Trigonal Sc4Pd2Ag from first principles

The starting structure is a calculated one from the Alexandria database (agm005981026).

Method
We optimised the atoms and lattice with plane-wave r2SCAN in our DFT code, keeping the symmetry. We then ran the hybrid HSE06 (our DFT code) on the result. For comparison we relaxed it with PBEsol (our DFT code) and the machine-learned potential PET-OMat-S.

Computing times, on virtual CPUs of a shared AMD EPYC server
Method | k-points | One run
r2SCAN (our DFT code) | 9×9×9 | 87 s on 1 CPU
r2SCAN (VASP) | 9×9×9 | not given
PBEsol (our DFT code) | 9×9×9 | 58 s on 1 CPU
MGGAC (VASP) | 9×9×9 | not given
r2SCAN+rVV10 (our DFT code) | 9×9×9 | 94 s on 1 CPU
HSE06 (our DFT code) | 9×9×9 | 48 s on 16 CPUs
PET-OMat-S | n/a | under 1 s on 1 CPU
One run is the wall time to compute the 7-atom cell from scratch, at fixed geometry with those k-points, plus any analysis of its bands, orbitals and charges, which differs between methods.

HSE06 tends to make a metal's bands too wide and its moments too large, so a GGA is often nearer to measurement. The density of states is a broadened average over interpolated bands, and can be 20% or more from the value at the Fermi level itself.

Structure
The crystal is trigonal (R-3m). Its primitive cell in JSON:
{"lattice_angstrom": [[-4.6806, 0.0, 0.0], [2.3403, -4.0535, 0.0], [2.3403, 1.3512, 7.4614]], "species": ["Sc", "Sc", "Sc", "Sc", "Pd", "Pd", "Ag"], "fractional": [[0.2595, 0.1297, 0.3892], [0.7405, 0.8703, 0.6108], [0.763, 0.3815, 0.1445], [0.237, 0.6185, 0.8555], [0.506, 0.253, 0.7591], [0.494, 0.747, 0.2409], [0.0, 0.0, 0.0]]}

Properties
Property | Method and value
Formation energy (eV/atom) | r2SCAN gives −0.560, PBEsol gives −0.535, PET-OMat-S gives −0.535
Volume per atom (Å³) | r2SCAN gives 20.22, PBEsol gives 19.69, PET-OMat-S gives 20.66
Bulk modulus (GPa) | PBEsol gives 92, PET-OMat-S gives 80
Density of states at E_F (states/eV per atom) | r2SCAN gives 0.76, HSE06 gives 0.60, PBEsol gives 0.90
Shear modulus (GPa) | PBEsol gives 24, PET-OMat-S gives 23
Debye temperature from elasticity (K) | PBEsol gives 248, PET-OMat-S gives 245

It has no band gap in r2SCAN. It has none in HSE06 either.

Stability
At 0 K, PBEsol finds no imaginary vibration at the zone centre.